Li4VCO6 (C2)

Li4VCO6 was derived from Li4TiCO6 (C2; itself made from Li2CO3 by substitution) by replacing Ti by V.

The geometry is from r2SCAN (our DFT code, 500 eV cutoff) under symmetry constraints. Single-point runs followed with the hybrid PBE0 (our DFT code). Values from PBEsol (our DFT code) follow a separate relaxation.

Computing times, on virtual CPUs of a shared Intel Xeon (Granite Rapids) server
Method | k-points | One run
r2SCAN (our DFT code) | 6×6×6 | 2.3 min on 4 CPUs
r2SCAN (VASP) | 6×6×6 | not given
PBEsol (our DFT code) | 6×6×6 | 3.3 min on 1 CPU
r2SCAN+rVV10 (our DFT code) | 6×6×6 | 1.7 min on 4 CPUs
PBE0 (our DFT code) | 3×3×3 | 4 min on 1 CPU
One run is the wall time to compute the 12-atom cell from scratch, at fixed geometry with those k-points, plus any analysis of its bands, orbitals and charges, which differs between methods.

The formation energy's elemental references include diamond-cubic C. Bulk Li4VCO6 was computed with parallel spins. At its relaxed geometry under PBEsol, the lower of two antiparallel starts ends within 15 meV per magnetic atom, so the true order is left open.

The crystal is monoclinic (C2). Its primitive cell in POSCAR format:
Li4VCO6
1.0
-2.6692 -4.8162 -0.004
2.6692 -4.8162 -0.004
0 3.1998 4.5166
Li C O V
4 1 6 1
Direct
0.7257 0.5773 0.4715
0.4227 0.2743 0.5285
0.2591 0.4171 0.0219
0.5829 0.7409 0.9781
0.0793 0.9207 0.5
0.6022 0.3978 0
0.3171 0.6829 0.5
0.2675 0.1083 0.0896
0.8917 0.7325 0.9104
0.8552 0.9476 0.5454
0.0524 0.1448 0.4546
0.9442 0.0558 0

At 0 K, the machine-learned potential MACE-MPA-0 finds it unstable against strain.

Property | Method and value
Band gap (eV) | r2SCAN gives 1.09, PBE0 gives 4.09, PBEsol gives 0.33
Formation energy (eV/atom) | r2SCAN gives −2.181, PBEsol gives −2.044
Spin moment per atom (μB) | r2SCAN gives 0.08, PBE0 gives 0.08, PBEsol gives 0.08
Volume per atom (Å³) | r2SCAN gives 9.67, PBEsol gives 9.64

In r2SCAN the valence edge is mainly V d; the conduction edge is mainly V d.